Relaxed structures: MgHf2Ni4Al

Biaxial strain was applied to MgHf2Ni4Al in the (10-10) plane. Positive strain is tensile. The atoms and the rest of the lattice relaxed, so that the only stress is the imposed one.

MgHf2Ni4Al (P-3m1), relaxed in PBEsol (VASP):
{"group": "P-3m1", "cell": {"a": 4.11, "c": 7.866}, "sites": [["Al", "1b", 0, 0, 0.5], ["Hf", "2d", "1/3", "2/3", 0.2537], ["Mg", "1a", 0, 0, 0], ["Ni", "2d", "1/3", "2/3", 0.5863], ["Ni", "2d", "1/3", "2/3", 0.9076]]}

MgHf2Ni4Al (P-3m1), -0.5% biaxial strain in the (10-10) plane, relaxed in r2SCAN (VASP):
{"group": "C2/m", "cell": {"a": 7.151, "b": 4.088, "c": 7.911, "beta": 90.0}, "sites": [["Al", "2c", 0, 0, 0.5], ["Hf", "4i", 0.1665, 0.5, 0.2544], ["Mg", "2a", 0, 0, 0], ["Ni", "4i", 0.1669, 0.5, 0.5863], ["Ni", "4i", 0.1673, 0.5, 0.9081]]}

MgHf2Ni4Al (P-3m1), -0.5% biaxial strain in the (10-10) plane, relaxed in PBEsol (VASP):
{"group": "C2/m", "cell": {"a": 7.154, "b": 4.089, "c": 7.826, "beta": 90.01}, "sites": [["Al", "2c", 0, 0, 0.5], ["Hf", "4i", 0.1664, 0.5, 0.2535], ["Mg", "2a", 0, 0, 0], ["Ni", "4i", 0.167, 0.5, 0.5864], ["Ni", "4i", 0.1673, 0.5, 0.908]]}

MgHf2Ni4Al (P-3m1), +0.5% biaxial strain in the (10-10) plane, relaxed in r2SCAN (VASP):
{"group": "C2/m", "cell": {"a": 7.081, "b": 4.129, "c": 7.99, "beta": 90.01}, "sites": [["Al", "2c", 0, 0, 0.5], ["Hf", "4i", 0.1669, 0.5, 0.7451], ["Mg", "2a", 0, 0, 0], ["Ni", "4i", 0.166, 0.5, 0.0926], ["Ni", "4i", 0.1664, 0.5, 0.4139]]}

MgHf2Ni4Al (P-3m1), +0.5% biaxial strain in the (10-10) plane, relaxed in PBEsol (VASP):
{"group": "C2/m", "cell": {"a": 7.083, "b": 4.13, "c": 7.905, "beta": 90.01}, "sites": [["Al", "2c", 0, 0, 0.5], ["Hf", "4i", 0.1669, 0.5, 0.7461], ["Mg", "2a", 0, 0, 0], ["Ni", "4i", 0.166, 0.5, 0.0927], ["Ni", "4i", 0.1663, 0.5, 0.4138]]}

MgHf2Ni4Al (P-3m1), +1% biaxial strain in the (10-10) plane, relaxed in r2SCAN (VASP):
{"group": "C2/m", "cell": {"a": 7.048, "b": 4.149, "c": 8.03, "beta": 90.02}, "sites": [["Al", "2c", 0, 0, 0.5], ["Hf", "4i", 0.1672, 0.5, 0.7449], ["Mg", "2a", 0, 0, 0], ["Ni", "4i", 0.1654, 0.5, 0.093], ["Ni", "4i", 0.1661, 0.5, 0.4141]]}

MgHf2Ni4Al (P-3m1), +1% biaxial strain in the (10-10) plane, relaxed in PBEsol (VASP):
{"group": "C2/m", "cell": {"a": 7.049, "b": 4.151, "c": 7.944, "beta": 90.03}, "sites": [["Al", "2c", 0, 0, 0.5], ["Hf", "4i", 0.1672, 0.5, 0.746], ["Mg", "2a", 0, 0, 0], ["Ni", "4i", 0.1653, 0.5, 0.0931], ["Ni", "4i", 0.166, 0.5, 0.4139]]}

MgHf2Ni4Al (P-3m1), +1% biaxial strain in the (10-10) plane, other dimensions held, relaxed in r2SCAN (VASP):
{"group": "C2/m", "cell": {"a": 7.116, "b": 4.149, "c": 8.03, "beta": 90.0}, "sites": [["Al", "2c", 0, 0, 0.5], ["Hf", "4i", 0.1669, 0.5, 0.2552], ["Mg", "2a", 0, 0, 0], ["Ni", "4i", 0.166, 0.5, 0.9071], ["Ni", "4i", 0.1664, 0.5, 0.5859]]}

MgHf2Ni4Al (P-3m1), +1% biaxial strain in the (10-10) plane, other dimensions held, relaxed in PBEsol (VASP):
{"group": "C2/m", "cell": {"a": 7.118, "b": 4.151, "c": 7.944, "beta": 90.0}, "sites": [["Al", "2c", 0, 0, 0.5], ["Hf", "4i", 0.1669, 0.5, 0.2541], ["Mg", "2a", 0, 0, 0], ["Ni", "4i", 0.1659, 0.5, 0.907], ["Ni", "4i", 0.1663, 0.5, 0.586]]}
